Relaxed structures: Cu2HgSnSe2Te2

A uniaxial stress strained Cu2HgSnSe2Te2 along [010]. Positive strain is tensile. Indices refer to the conventional cell of the ordered crystal (Fmm2). On the tetragonal axes of the simpler crystal in which Se and Te aren't told apart, [010] is of the type <110>. The atoms and the rest of the lattice relaxed, so that the only stress is the imposed one.

Cu2HgSnSe2Te2 (Fmm2), relaxed in optB88-vdW (CP2K):
{"group": "Fmm2", "cell": {"a": 8.76, "b": 8.77, "c": 12.127}, "sites": [["Cu", "8b", 0.25, 0.25, 0.4981], ["Hg", "4a", 0, 0, 0.7685], ["Se", "8d", 0.2423, 0, 0.4017], ["Sn", "4a", 0, 0, 0.267], ["Te", "8c", 0, 0.2477, 0.1166]]}

Cu2HgSnSe2Te2 (Fmm2), -1% uniaxial strain along [010], relaxed in r2SCAN (our DFT code):
{"group": "Fmm2", "cell": {"a": 8.494, "b": 8.599, "c": 11.981}, "sites": [["Cu", "8b", 0.25, 0.25, 0.4986], ["Hg", "4a", 0, 0, 0.7657], ["Se", "8d", 0.2426, 0, 0.4014], ["Sn", "4a", 0, 0, 0.2675], ["Te", "8c", 0, 0.2467, 0.1176]]}

Cu2HgSnSe2Te2 (Fmm2), -1% uniaxial strain along [010], relaxed in PBEsol (our DFT code):
{"group": "Fmm2", "cell": {"a": 8.432, "b": 8.501, "c": 11.909}, "sites": [["Cu", "8b", 0.25, 0.25, 0.4984], ["Hg", "4a", 0, 0, 0.7671], ["Se", "8d", 0.2449, 0, 0.4027], ["Sn", "4a", 0, 0, 0.2671], ["Te", "8c", 0, 0.249, 0.1159]]}

Cu2HgSnSe2Te2 (Fmm2), -1% uniaxial strain along [010], relaxed in HSE06 (our DFT code):
{"group": "Fmm2", "cell": {"a": 8.484, "b": 8.663, "c": 11.995}, "sites": [["Cu", "8b", 0.25, 0.25, 0.4982], ["Hg", "4a", 0, 0, 0.7647], ["Se", "8d", 0.2413, 0, 0.3989], ["Sn", "4a", 0, 0, 0.2673], ["Te", "8c", 0, 0.2455, 0.1211]]}

Cu2HgSnSe2Te2 (Fmm2), -1% uniaxial strain along [010], relaxed in optB88-vdW (CP2K):
{"group": "Fmm2", "cell": {"a": 8.672, "b": 8.77, "c": 12.21}, "sites": [["Cu", "8b", 0.25, 0.25, 0.4974], ["Hg", "4a", 0, 0, 0.768], ["Se", "8d", 0.2425, 0, 0.402], ["Sn", "4a", 0, 0, 0.2668], ["Te", "8c", 0, 0.2477, 0.1174]]}

Cu2HgSnSe2Te2 (Fmm2), -0.5% uniaxial strain along [010], relaxed in r2SCAN (our DFT code):
{"group": "Fmm2", "cell": {"a": 8.537, "b": 8.599, "c": 11.942}, "sites": [["Cu", "8b", 0.25, 0.25, 0.4989], ["Hg", "4a", 0, 0, 0.7659], ["Se", "8d", 0.2425, 0, 0.4012], ["Sn", "4a", 0, 0, 0.2677], ["Te", "8c", 0, 0.2466, 0.1172]]}

Cu2HgSnSe2Te2 (Fmm2), -0.5% uniaxial strain along [010], relaxed in PBEsol (our DFT code):
{"group": "Fmm2", "cell": {"a": 8.474, "b": 8.5, "c": 11.868}, "sites": [["Cu", "8b", 0.25, 0.25, 0.4987], ["Hg", "4a", 0, 0, 0.7674], ["Se", "8d", 0.2448, 0, 0.4026], ["Sn", "4a", 0, 0, 0.2673], ["Te", "8c", 0, 0.249, 0.1155]]}

Cu2HgSnSe2Te2 (Fmm2), -0.5% uniaxial strain along [010], relaxed in HSE06 (our DFT code):
{"group": "Fmm2", "cell": {"a": 8.527, "b": 8.664, "c": 11.957}, "sites": [["Cu", "8b", 0.25, 0.25, 0.4985], ["Hg", "4a", 0, 0, 0.7648], ["Se", "8d", 0.2412, 0, 0.3987], ["Sn", "4a", 0, 0, 0.2675], ["Te", "8c", 0, 0.2455, 0.1208]]}

Cu2HgSnSe2Te2 (Fmm2), -0.5% uniaxial strain along [010], relaxed in optB88-vdW (CP2K):
{"group": "Fmm2", "cell": {"a": 8.716, "b": 8.77, "c": 12.168}, "sites": [["Cu", "8b", 0.25, 0.25, 0.4977], ["Hg", "4a", 0, 0, 0.7682], ["Se", "8d", 0.2424, 0, 0.4019], ["Sn", "4a", 0, 0, 0.2669], ["Te", "8c", 0, 0.2477, 0.117]]}

Cu2HgSnSe2Te2 (Fmm2), +0.5% uniaxial strain along [010], relaxed in r2SCAN (our DFT code):
{"group": "Fmm2", "cell": {"a": 8.601, "b": 8.623, "c": 11.863}, "sites": [["Cu", "8b", 0.25, 0.25, 0.0004], ["Hg", "4a", 0, 0, 0.2336], ["Se", "8c", 0, 0.2422, 0.5991], ["Sn", "4a", 0, 0, 0.7319], ["Te", "8d", 0.2466, 0, 0.8836]]}

Cu2HgSnSe2Te2 (Fmm2), +0.5% uniaxial strain along [010], relaxed in PBEsol (our DFT code):
{"group": "Fmm2", "cell": {"a": 8.5, "b": 8.559, "c": 11.787}, "sites": [["Cu", "8b", 0.25, 0.25, 0.0006], ["Hg", "4a", 0, 0, 0.2322], ["Se", "8c", 0, 0.2447, 0.5977], ["Sn", "4a", 0, 0, 0.7323], ["Te", "8d", 0.2489, 0, 0.8853]]}

Cu2HgSnSe2Te2 (Fmm2), +0.5% uniaxial strain along [010], relaxed in HSE06 (our DFT code):
{"group": "Fmm2", "cell": {"a": 8.612, "b": 8.666, "c": 11.881}, "sites": [["Cu", "8b", 0.25, 0.25, 0.4992], ["Hg", "4a", 0, 0, 0.765], ["Se", "8d", 0.2409, 0, 0.3984], ["Sn", "4a", 0, 0, 0.2679], ["Te", "8c", 0, 0.2453, 0.1201]]}

Cu2HgSnSe2Te2 (Fmm2), +0.5% uniaxial strain along [010], relaxed in optB88-vdW (CP2K):
{"group": "Fmm2", "cell": {"a": 8.771, "b": 8.803, "c": 12.085}, "sites": [["Cu", "8b", 0.25, 0.25, 0.0015], ["Hg", "4a", 0, 0, 0.2313], ["Se", "8c", 0, 0.2422, 0.5985], ["Sn", "4a", 0, 0, 0.7328], ["Te", "8d", 0.2476, 0, 0.8838]]}

Cu2HgSnSe2Te2 (Fmm2), +1% uniaxial strain along [010], relaxed in r2SCAN (our DFT code):
{"group": "Fmm2", "cell": {"a": 8.601, "b": 8.665, "c": 11.823}, "sites": [["Cu", "8b", 0.25, 0.25, 0.0001], ["Hg", "4a", 0, 0, 0.2334], ["Se", "8c", 0, 0.2421, 0.5992], ["Sn", "4a", 0, 0, 0.7317], ["Te", "8d", 0.2465, 0, 0.884]]}

Cu2HgSnSe2Te2 (Fmm2), +1% uniaxial strain along [010], relaxed in PBEsol (our DFT code):
{"group": "Fmm2", "cell": {"a": 8.501, "b": 8.602, "c": 11.745}, "sites": [["Cu", "8b", 0.25, 0.25, 0.0003], ["Hg", "4a", 0, 0, 0.2319], ["Se", "8c", 0, 0.2446, 0.5979], ["Sn", "4a", 0, 0, 0.732], ["Te", "8d", 0.2488, 0, 0.8857]]}

Cu2HgSnSe2Te2 (Fmm2), +1% uniaxial strain along [010], relaxed in HSE06 (our DFT code):
{"group": "Fmm2", "cell": {"a": 8.655, "b": 8.667, "c": 11.843}, "sites": [["Cu", "8b", 0.25, 0.25, 0.4995], ["Hg", "4a", 0, 0, 0.7651], ["Se", "8d", 0.2407, 0, 0.3983], ["Sn", "4a", 0, 0, 0.2681], ["Te", "8c", 0, 0.2452, 0.1197]]}

Cu2HgSnSe2Te2 (Fmm2), +1% uniaxial strain along [010], relaxed in optB88-vdW (CP2K):
{"group": "Fmm2", "cell": {"a": 8.771, "b": 8.847, "c": 12.043}, "sites": [["Cu", "8b", 0.25, 0.25, 0.0012], ["Hg", "4a", 0, 0, 0.231], ["Se", "8c", 0, 0.2421, 0.5986], ["Sn", "4a", 0, 0, 0.7327], ["Te", "8d", 0.2476, 0, 0.8842]]}

Cu2HgSnSe2Te2 (Fmm2), +1% uniaxial strain along [010], other dimensions held, relaxed in r2SCAN (our DFT code):
{"group": "Fmm2", "cell": {"a": 8.6, "b": 8.665, "c": 11.903}, "sites": [["Cu", "8b", 0.25, 0.25, 0], ["Hg", "4a", 0, 0, 0.2336], ["Se", "8c", 0, 0.2421, 0.5994], ["Sn", "4a", 0, 0, 0.7317], ["Te", "8d", 0.2464, 0, 0.8838]]}

Cu2HgSnSe2Te2 (Fmm2), +1% uniaxial strain along [010], other dimensions held, relaxed in PBEsol (our DFT code):
{"group": "Fmm2", "cell": {"a": 8.5, "b": 8.602, "c": 11.827}, "sites": [["Cu", "8b", 0.25, 0.25, 0.0002], ["Hg", "4a", 0, 0, 0.2321], ["Se", "8c", 0, 0.2446, 0.5981], ["Sn", "4a", 0, 0, 0.7321], ["Te", "8d", 0.2487, 0, 0.8855]]}

Cu2HgSnSe2Te2 (Fmm2), +1% uniaxial strain along [010], other dimensions held, relaxed in HSE06 (our DFT code):
{"group": "Fmm2", "cell": {"a": 8.655, "b": 8.665, "c": 11.919}, "sites": [["Cu", "8b", 0.25, 0.25, 0.4996], ["Hg", "4a", 0, 0, 0.7649], ["Se", "8d", 0.2407, 0, 0.398], ["Sn", "4a", 0, 0, 0.2682], ["Te", "8c", 0, 0.2451, 0.12]]}

Cu2HgSnSe2Te2 (Fmm2), +1% uniaxial strain along [010], other dimensions held, relaxed in optB88-vdW (CP2K):
{"group": "Fmm2", "cell": {"a": 8.771, "b": 8.847, "c": 12.126}, "sites": [["Cu", "8b", 0.25, 0.25, 0.0011], ["Hg", "4a", 0, 0, 0.2312], ["Se", "8c", 0, 0.2421, 0.5988], ["Sn", "4a", 0, 0, 0.7327], ["Te", "8d", 0.2475, 0, 0.884]]}
